Relaxed structures: PdAuSn8

In PdAuSn8, every Au atom was replaced by Ni, Cu or Ag. Each began in the structure of PdAuSn8, and the atoms and the lattice relaxed within its symmetry.

PdCuSn8 (C222), relaxed in PBEsol (VASP):
{"group": "C222", "cell": {"a": 6.364, "b": 11.548, "c": 6.372}, "sites": [["Cu", "2a", 0, 0, 0], ["Pd", "2c", 0, 0.5, 0.5], ["Sn", "8l", 0.169, 0.1264, 0.6758], ["Sn", "8l", 0.1716, 0.3731, 0.1717]]}

PdAgSn8 (C222), relaxed in PBEsol (VASP):
{"group": "C222", "cell": {"a": 6.473, "b": 11.519, "c": 6.496}, "sites": [["Ag", "2a", 0, 0, 0], ["Pd", "2c", 0, 0.5, 0.5], ["Sn", "8l", 0.1574, 0.3705, 0.1756], ["Sn", "8l", 0.1704, 0.1271, 0.6636]]}

PdCuSn8 (C222), held on the lattice of PdAuSn8, relaxed in PBEsol (VASP):
{"group": "C222", "cell": {"a": 6.461, "b": 11.508, "c": 6.496}, "sites": [["Cu", "2a", 0, 0, 0], ["Pd", "2c", 0, 0.5, 0.5], ["Sn", "8l", 0.1676, 0.1249, 0.6746], ["Sn", "8l", 0.1697, 0.3748, 0.1713]]}
